Computed properties of ZrWSe8 (P422)

ZrWSe8 was derived from ZrWTe8 (P422; itself made from TaTe4 by substitution) by replacing Te by Se.

The geometry is from PBE (VASP, 450 eV cutoff) under symmetry constraints. Values from the machine-learned potential PET-OMat-S follow a separate relaxation.

Computing times, on virtual CPUs of a shared server
Method | k-points | One run
PBE (VASP) | 5×5×5 | 3.6 min on 1 CPU
PET-OMat-S | n/a | under 1 s on 1 CPU
One run is the wall time to compute the 10-atom cell from scratch, at fixed geometry with those k-points, plus any analysis of its bands, orbitals and charges, which differs between methods.

The density of states is a broadened average over interpolated bands, and can be 20% or more from the value at the Fermi level itself.

data_ZrWSe8
_symmetry_space_group_name_H-M 'P422'
_symmetry_Int_Tables_number 89
_cell_length_a 5.985
_cell_length_b 5.985
_cell_length_c 6.58
_cell_angle_alpha 90
_cell_angle_beta 90
_cell_angle_gamma 90
loop_
_atom_site_label
_atom_site_fract_x
_atom_site_fract_y
_atom_site_fract_z
Zr1 0 0 0
Se1 0.1349 0.3343 0.2648
W1 0 0 0.5

Formation energy (eV/atom): PBE gives −0.491, PET-OMat-S gives −0.491
Volume per atom (Å³): PBE gives 23.57, PET-OMat-S gives 23.05
Bulk modulus (GPa): PET-OMat-S gives 50
Density of states at E_F (states/eV per atom): PBE gives 0.30

It has no band gap in PBE, and the states at the Fermi level are mainly Se p and W d.

At 0 K, PET-OMat-S finds no imaginary vibration in a supercell of 80 atoms.